Relaxed structures: GeSi4C4Sn

In GeSi4C4Sn, every Ge atom was replaced by Ta, Pt or Pb. Each began in the structure of GeSi4C4Sn, and the atoms and the lattice relaxed within its symmetry.

GeSi4C4Sn (P3m1), relaxed in PBEsol (our DFT code):
{"group": "P3m1", "cell": {"a": 3.267, "c": 14.08}, "sites": [["C", "1a", 0, 0, 0.5564], ["C", "1a", 0, 0, 0.908], ["C", "1b", "1/3", "2/3", 0.7336], ["C", "1c", "2/3", "1/3", 0.3815], ["Ge", "1b", "1/3", "2/3", 0.1557], ["Si", "1a", 0, 0, 0.4223], ["Si", "1a", 0, 0, 0.7755], ["Si", "1b", "1/3", "2/3", 0.5986], ["Si", "1c", "2/3", "1/3", 0.248], ["Sn", "1b", "1/3", "2/3", 0.9705]]}

GeSi4C4Sn (P3m1), relaxed in LDA (GPAW):
{"group": "P3m1", "cell": {"a": 3.248, "c": 14.0}, "sites": [["C", "1a", 0, 0, 0.5565], ["C", "1a", 0, 0, 0.9087], ["C", "1b", "1/3", "2/3", 0.734], ["C", "1c", "2/3", "1/3", 0.3813], ["Ge", "1b", "1/3", "2/3", 0.1549], ["Si", "1a", 0, 0, 0.4223], ["Si", "1a", 0, 0, 0.7759], ["Si", "1b", "1/3", "2/3", 0.5987], ["Si", "1c", "2/3", "1/3", 0.2476], ["Sn", "1b", "1/3", "2/3", 0.9703]]}

GeSi4C4Sn (P3m1), relaxed in r2SCAN (our DFT code):
{"group": "P3m1", "cell": {"a": 3.301, "c": 13.95}, "sites": [["C", "1a", 0, 0, 0.5555], ["C", "1a", 0, 0, 0.9105], ["C", "1b", "1/3", "2/3", 0.7344], ["C", "1c", "2/3", "1/3", 0.3789], ["Ge", "1b", "1/3", "2/3", 0.1588], ["Si", "1a", 0, 0, 0.4204], ["Si", "1a", 0, 0, 0.7769], ["Si", "1b", "1/3", "2/3", 0.5982], ["Si", "1c", "2/3", "1/3", 0.2438], ["Sn", "1b", "1/3", "2/3", 0.9726]]}

GeSi4C4Sn (P3m1), relaxed in r2SCAN-L (VASP):
{"group": "P3m1", "cell": {"a": 3.31, "c": 13.953}, "sites": [["C", "1a", 0, 0, 0.5553], ["C", "1a", 0, 0, 0.9104], ["C", "1b", "1/3", "2/3", 0.7343], ["C", "1c", "2/3", "1/3", 0.3788], ["Ge", "1b", "1/3", "2/3", 0.1595], ["Si", "1a", 0, 0, 0.4204], ["Si", "1a", 0, 0, 0.7769], ["Si", "1b", "1/3", "2/3", 0.5981], ["Si", "1c", "2/3", "1/3", 0.2435], ["Sn", "1b", "1/3", "2/3", 0.9727]]}

GeSi4C4Sn (P3m1), relaxed in HSE06 (our DFT code):
{"group": "P3m1", "cell": {"a": 3.3, "c": 13.89}, "sites": [["C", "1a", 0, 0, 0.5557], ["C", "1a", 0, 0, 0.9111], ["C", "1b", "1/3", "2/3", 0.7347], ["C", "1c", "2/3", "1/3", 0.3789], ["Ge", "1b", "1/3", "2/3", 0.1589], ["Si", "1a", 0, 0, 0.4202], ["Si", "1a", 0, 0, 0.7767], ["Si", "1b", "1/3", "2/3", 0.5981], ["Si", "1c", "2/3", "1/3", 0.2434], ["Sn", "1b", "1/3", "2/3", 0.9723]]}

TaSi4C4Sn (P3m1), unstable to distortion according to a learned potential, relaxed in LDA (GPAW):
{"group": "P3m1", "cell": {"a": 3.093, "c": 15.206}, "sites": [["C", "1a", 0, 0, 0.5589], ["C", "1a", 0, 0, 0.887], ["C", "1b", "1/3", "2/3", 0.7242], ["C", "1c", "2/3", "1/3", 0.3948], ["Si", "1a", 0, 0, 0.4363], ["Si", "1a", 0, 0, 0.7665], ["Si", "1b", "1/3", "2/3", 0.6011], ["Si", "1c", "2/3", "1/3", 0.2725], ["Sn", "1b", "1/3", "2/3", 0.9622], ["Ta", "1b", "1/3", "2/3", 0.1464]]}

TaSi4C4Sn (P3m1), unstable to distortion according to a learned potential, relaxed in r2SCAN (our DFT code):
{"group": "P3m1", "cell": {"a": 3.121, "c": 15.302}, "sites": [["C", "1a", 0, 0, 0.559], ["C", "1a", 0, 0, 0.8861], ["C", "1b", "1/3", "2/3", 0.7239], ["C", "1c", "2/3", "1/3", 0.3954], ["Si", "1a", 0, 0, 0.4368], ["Si", "1a", 0, 0, 0.7661], ["Si", "1b", "1/3", "2/3", 0.6012], ["Si", "1c", "2/3", "1/3", 0.2734], ["Sn", "1b", "1/3", "2/3", 0.9614], ["Ta", "1b", "1/3", "2/3", 0.1468]]}

TaSi4C4Sn (P3m1), unstable to distortion according to a learned potential, relaxed in r2SCAN-L (VASP):
{"group": "P3m1", "cell": {"a": 3.123, "c": 15.322}, "sites": [["C", "1a", 0, 0, 0.559], ["C", "1a", 0, 0, 0.8855], ["C", "1b", "1/3", "2/3", 0.7237], ["C", "1c", "2/3", "1/3", 0.3957], ["Si", "1a", 0, 0, 0.4369], ["Si", "1a", 0, 0, 0.7658], ["Si", "1b", "1/3", "2/3", 0.6011], ["Si", "1c", "2/3", "1/3", 0.2737], ["Sn", "1b", "1/3", "2/3", 0.9613], ["Ta", "1b", "1/3", "2/3", 0.1473]]}

TaSi4C4Sn (P3m1), unstable to distortion according to a learned potential, relaxed in HSE06 (our DFT code):
{"group": "P3m1", "cell": {"a": 3.109, "c": 15.301}, "sites": [["C", "1a", 0, 0, 0.559], ["C", "1a", 0, 0, 0.8858], ["C", "1b", "1/3", "2/3", 0.7236], ["C", "1c", "2/3", "1/3", 0.3956], ["Si", "1a", 0, 0, 0.437], ["Si", "1a", 0, 0, 0.7657], ["Si", "1b", "1/3", "2/3", 0.6011], ["Si", "1c", "2/3", "1/3", 0.2739], ["Sn", "1b", "1/3", "2/3", 0.9623], ["Ta", "1b", "1/3", "2/3", 0.146]]}

PtSi4C4Sn (P3m1), relaxed in LDA (GPAW):
{"group": "P3m1", "cell": {"a": 3.156, "c": 14.406}, "sites": [["C", "1a", 0, 0, 0.5554], ["C", "1a", 0, 0, 0.9002], ["C", "1b", "1/3", "2/3", 0.7292], ["C", "1c", "2/3", "1/3", 0.3829], ["Pt", "1b", "1/3", "2/3", 0.1573], ["Si", "1a", 0, 0, 0.426], ["Si", "1a", 0, 0, 0.773], ["Si", "1b", "1/3", "2/3", 0.5993], ["Si", "1c", "2/3", "1/3", 0.254], ["Sn", "1b", "1/3", "2/3", 0.9728]]}

PtSi4C4Sn (P3m1), relaxed in r2SCAN-L (VASP):
{"group": "P3m1", "cell": {"a": 3.189, "c": 14.534}, "sites": [["C", "1a", 0, 0, 0.5552], ["C", "1a", 0, 0, 0.8984], ["C", "1b", "1/3", "2/3", 0.7283], ["C", "1c", "2/3", "1/3", 0.3836], ["Pt", "1b", "1/3", "2/3", 0.1595], ["Si", "1a", 0, 0, 0.4264], ["Si", "1a", 0, 0, 0.7722], ["Si", "1b", "1/3", "2/3", 0.599], ["Si", "1c", "2/3", "1/3", 0.2552], ["Sn", "1b", "1/3", "2/3", 0.9723]]}

PtSi4C4Sn (P3m1), relaxed in HSE06 (our DFT code):
{"group": "P3m1", "cell": {"a": 3.175, "c": 14.453}, "sites": [["C", "1a", 0, 0, 0.5556], ["C", "1a", 0, 0, 0.9], ["C", "1b", "1/3", "2/3", 0.7293], ["C", "1c", "2/3", "1/3", 0.3833], ["Pt", "1b", "1/3", "2/3", 0.1574], ["Si", "1a", 0, 0, 0.4266], ["Si", "1a", 0, 0, 0.7731], ["Si", "1b", "1/3", "2/3", 0.5998], ["Si", "1c", "2/3", "1/3", 0.2547], ["Sn", "1b", "1/3", "2/3", 0.9702]]}

PbSi4C4Sn (P3m1), unstable to distortion according to a learned potential, relaxed in PBEsol (our DFT code):
{"group": "P3m1", "cell": {"a": 3.159, "c": 16.499}, "sites": [["C", "1a", 0, 0, 0.5679], ["C", "1a", 0, 0, 0.8701], ["C", "1b", "1/3", "2/3", 0.7204], ["C", "1c", "2/3", "1/3", 0.4165], ["Pb", "1b", "1/3", "2/3", 0.1199], ["Si", "1a", 0, 0, 0.4535], ["Si", "1a", 0, 0, 0.7581], ["Si", "1b", "1/3", "2/3", 0.6057], ["Si", "1c", "2/3", "1/3", 0.3017], ["Sn", "1b", "1/3", "2/3", 0.9362]]}

PbSi4C4Sn (P3m1), unstable to distortion according to a learned potential, relaxed in LDA (GPAW):
{"group": "P3m1", "cell": {"a": 3.141, "c": 16.379}, "sites": [["C", "1a", 0, 0, 0.568], ["C", "1a", 0, 0, 0.8712], ["C", "1b", "1/3", "2/3", 0.7209], ["C", "1c", "2/3", "1/3", 0.4162], ["Pb", "1b", "1/3", "2/3", 0.1185], ["Si", "1a", 0, 0, 0.4533], ["Si", "1a", 0, 0, 0.7589], ["Si", "1b", "1/3", "2/3", 0.606], ["Si", "1c", "2/3", "1/3", 0.301], ["Sn", "1b", "1/3", "2/3", 0.9359]]}

PbSi4C4Sn (P3m1), unstable to distortion according to a learned potential, relaxed in r2SCAN (our DFT code):
{"group": "P3m1", "cell": {"a": 3.172, "c": 16.72}, "sites": [["C", "1a", 0, 0, 0.5697], ["C", "1a", 0, 0, 0.8678], ["C", "1b", "1/3", "2/3", 0.7201], ["C", "1c", "2/3", "1/3", 0.4202], ["Pb", "1b", "1/3", "2/3", 0.1122], ["Si", "1a", 0, 0, 0.4569], ["Si", "1a", 0, 0, 0.7575], ["Si", "1b", "1/3", "2/3", 0.6071], ["Si", "1c", "2/3", "1/3", 0.3071], ["Sn", "1b", "1/3", "2/3", 0.9313]]}

PbSi4C4Sn (P3m1), unstable to distortion according to a learned potential, relaxed in r2SCAN-L (VASP):
{"group": "P3m1", "cell": {"a": 3.173, "c": 16.672}, "sites": [["C", "1a", 0, 0, 0.5688], ["C", "1a", 0, 0, 0.8679], ["C", "1b", "1/3", "2/3", 0.7198], ["C", "1c", "2/3", "1/3", 0.419], ["Pb", "1b", "1/3", "2/3", 0.1166], ["Si", "1a", 0, 0, 0.4556], ["Si", "1a", 0, 0, 0.7573], ["Si", "1b", "1/3", "2/3", 0.6063], ["Si", "1c", "2/3", "1/3", 0.3053], ["Sn", "1b", "1/3", "2/3", 0.9334]]}

PbSi4C4Sn (P3m1), unstable to distortion according to a learned potential, relaxed in HSE06 (our DFT code):
{"group": "P3m1", "cell": {"a": 3.169, "c": 16.73}, "sites": [["C", "1a", 0, 0, 0.5706], ["C", "1a", 0, 0, 0.868], ["C", "1b", "1/3", "2/3", 0.7206], ["C", "1c", "2/3", "1/3", 0.4214], ["Pb", "1b", "1/3", "2/3", 0.1076], ["Si", "1a", 0, 0, 0.4583], ["Si", "1a", 0, 0, 0.7579], ["Si", "1b", "1/3", "2/3", 0.6081], ["Si", "1c", "2/3", "1/3", 0.3089], ["Sn", "1b", "1/3", "2/3", 0.9285]]}

PbSi4C4Sn (P3m1), held on the lattice of GeSi4C4Sn, relaxed in PBEsol (our DFT code):
{"group": "P3m1", "cell": {"a": 3.267, "c": 14.08}, "sites": [["C", "1a", 0, 0, 0.5644], ["C", "1a", 0, 0, 0.8926], ["C", "1b", "1/3", "2/3", 0.7298], ["C", "1c", "2/3", "1/3", 0.4037], ["Pb", "1b", "1/3", "2/3", 0.1397], ["Si", "1a", 0, 0, 0.4343], ["Si", "1a", 0, 0, 0.764], ["Si", "1b", "1/3", "2/3", 0.5997], ["Si", "1c", "2/3", "1/3", 0.2743], ["Sn", "1b", "1/3", "2/3", 0.9475]]}

PbSi4C4Sn (P3m1), held on the lattice of GeSi4C4Sn, relaxed in LDA (GPAW):
{"group": "P3m1", "cell": {"a": 3.248, "c": 14.0}, "sites": [["C", "1a", 0, 0, 0.5642], ["C", "1a", 0, 0, 0.894], ["C", "1b", "1/3", "2/3", 0.7304], ["C", "1c", "2/3", "1/3", 0.4027], ["Pb", "1b", "1/3", "2/3", 0.1392], ["Si", "1a", 0, 0, 0.4338], ["Si", "1a", 0, 0, 0.765], ["Si", "1b", "1/3", "2/3", 0.5998], ["Si", "1c", "2/3", "1/3", 0.2729], ["Sn", "1b", "1/3", "2/3", 0.9479]]}

PbSi4C4Sn (P3m1), held on the lattice of GeSi4C4Sn, relaxed in r2SCAN (our DFT code):
{"group": "P3m1", "cell": {"a": 3.3, "c": 13.953}, "sites": [["C", "1a", 0, 0, 0.5631], ["C", "1a", 0, 0, 0.8958], ["C", "1b", "1/3", "2/3", 0.7307], ["C", "1c", "2/3", "1/3", 0.4007], ["Pb", "1b", "1/3", "2/3", 0.1429], ["Si", "1a", 0, 0, 0.4318], ["Si", "1a", 0, 0, 0.7658], ["Si", "1b", "1/3", "2/3", 0.5992], ["Si", "1c", "2/3", "1/3", 0.2705], ["Sn", "1b", "1/3", "2/3", 0.9495]]}

PbSi4C4Sn (P3m1), held on the lattice of GeSi4C4Sn, relaxed in r2SCAN-L (VASP):
{"group": "P3m1", "cell": {"a": 3.31, "c": 13.952}, "sites": [["C", "1a", 0, 0, 0.5633], ["C", "1a", 0, 0, 0.8952], ["C", "1b", "1/3", "2/3", 0.7304], ["C", "1c", "2/3", "1/3", 0.4009], ["Pb", "1b", "1/3", "2/3", 0.1435], ["Si", "1a", 0, 0, 0.4324], ["Si", "1a", 0, 0, 0.7655], ["Si", "1b", "1/3", "2/3", 0.5991], ["Si", "1c", "2/3", "1/3", 0.2707], ["Sn", "1b", "1/3", "2/3", 0.949]]}

PbSi4C4Sn (P3m1), held on the lattice of GeSi4C4Sn, relaxed in HSE06 (our DFT code):
{"group": "P3m1", "cell": {"a": 3.3, "c": 13.891}, "sites": [["C", "1a", 0, 0, 0.5638], ["C", "1a", 0, 0, 0.8963], ["C", "1b", "1/3", "2/3", 0.7311], ["C", "1c", "2/3", "1/3", 0.4014], ["Pb", "1b", "1/3", "2/3", 0.1413], ["Si", "1a", 0, 0, 0.4321], ["Si", "1a", 0, 0, 0.7655], ["Si", "1b", "1/3", "2/3", 0.5993], ["Si", "1c", "2/3", "1/3", 0.2707], ["Sn", "1b", "1/3", "2/3", 0.9484]]}
